Relaxed structures: FeIr4Zn

Films of FeIr4Zn were cut with (110) or (101) faces. Each has the bulk's composition, and bare surfaces. The in-plane lattice was held at the bulk's, and all atoms relaxed.

FeIr4Zn (P4/mmm), spin-polarized, not the ground state, relaxed in r2SCAN (doubtful):
{"group": "P4/mmm", "cell": {"a": 2.708, "c": 11.337}, "sites": [["Fe", "1a", 0, 0, 0], ["Ir", "2g", 0, 0, 0.3297], ["Ir", "2h", 0.5, 0.5, 0.1654], ["Zn", "1d", 0.5, 0.5, 0.5]]}

The (110) surface of FeIr4Zn (P4/mmm), 7.6 Å film, spin-polarized, not the ground state, relaxed in PBEsol:
24
Lattice="11.117 0 0 0 3.811 0 0 0 18.7121" pbc="T T F"
Zn 5.559 0 6.311
Ir 1.73 0 6.619
Ir 9.387 0 6.619
Fe 0 1.905 6.631
Ir 3.745 1.905 6.562
Ir 7.372 1.905 6.562
Ir 3.653 0 8.359
Ir 7.464 0 8.359
Ir 1.805 1.905 8.399
Zn 5.559 1.905 8.424
Ir 9.312 1.905 8.399
Fe 0 0 8.478
Fe 0 1.905 10.234
Ir 1.805 0 10.313
Zn 5.559 0 10.288
Ir 9.312 0 10.313
Ir 3.653 1.905 10.353
Ir 7.464 1.905 10.353
Fe 0 0 12.081
Ir 1.73 1.905 12.093
Ir 9.387 1.905 12.093
Ir 3.745 0 12.151
Ir 7.372 0 12.151
Zn 5.559 1.905 12.401

The (110) surface of FeIr4Zn (P4/mmm), 7.6 Å film, spin-polarized, not the ground state, relaxed in r2SCAN (doubtful):
24
Lattice="11.3382 0 0 0 3.8297 0 0 0 18.7121" pbc="T T F"
Zn 5.669 0 6.341
Fe 0 1.915 6.542
Ir 1.77 0 6.623
Ir 9.568 0 6.623
Ir 3.855 1.915 6.581
Ir 7.483 1.915 6.581
Ir 3.732 0 8.356
Ir 7.606 0 8.356
Ir 1.907 1.915 8.381
Zn 5.669 1.915 8.446
Ir 9.431 1.915 8.381
Fe 0 0 8.483
Fe 0 1.915 10.229
Ir 1.907 0 10.331
Zn 5.669 0 10.266
Ir 9.431 0 10.331
Ir 3.732 1.915 10.356
Ir 7.606 1.915 10.356
Ir 3.855 0 12.131
Ir 7.483 0 12.131
Ir 1.77 1.915 12.089
Ir 9.568 1.915 12.089
Fe 0 0 12.17
Zn 5.669 1.915 12.371

The (101) surface of FeIr4Zn (P4/mmm), 10.5 Å film, spin-polarized, not the ground state, relaxed in PBEsol:
24
Lattice="11.439 0 0 0 2.6948 0 0 0 22.6381" pbc="T T F"
Ir 7.032 0 6.689
Ir 1.215 1.347 6.653
Zn 4.884 1.347 7.147
Fe 10.742 0 7.575
Ir 2.877 0 8.14
Ir 8.729 1.347 8.219
Ir 6.604 0 9.182
Ir 0.76 1.347 9.203
Zn 4.432 1.347 9.926
Fe 10.136 0 10.052
Ir 2.335 0 10.886
Ir 8.118 1.347 10.903
Ir 0.15 1.347 11.735
Ir 5.934 0 11.752
Fe 9.572 0 12.586
Zn 3.837 1.347 12.712
Ir 7.509 1.347 13.436
Ir 1.665 0 13.457
Ir 10.979 1.347 14.419
Ir 5.392 0 14.498
Fe 8.966 0 15.063
Zn 3.385 1.347 15.491
Ir 1.236 0 15.949
Ir 7.054 1.347 15.985

The (101) surface of FeIr4Zn (P4/mmm), 10.5 Å film, spin-polarized, not the ground state, relaxed in r2SCAN (doubtful):
24
Lattice="11.657 0 0 0 2.708 0 0 0 22.6381" pbc="T T F"
Ir 1.129 1.354 6.638
Ir 7.028 0 6.682
Zn 4.867 1.354 7.049
Fe 10.831 0 7.516
Ir 2.887 0 8.089
Ir 8.771 1.354 8.173
Ir 6.688 0 9.183
Ir 0.87 1.354 9.196
Zn 4.487 1.354 9.891
Fe 10.316 0 10.045
Ir 2.387 0 10.884
Ir 8.215 1.354 10.884
Ir 6.039 0 11.754
Ir 0.211 1.354 11.754
Fe 9.767 0 12.593
Zn 3.94 1.354 12.747
Ir 7.556 1.354 13.442
Ir 1.738 0 13.455
Ir 5.54 0 14.549
Ir 11.312 1.354 14.465
Fe 9.252 0 15.122
Zn 3.559 1.354 15.589
Ir 1.399 0 15.956
Ir 7.298 1.354 16
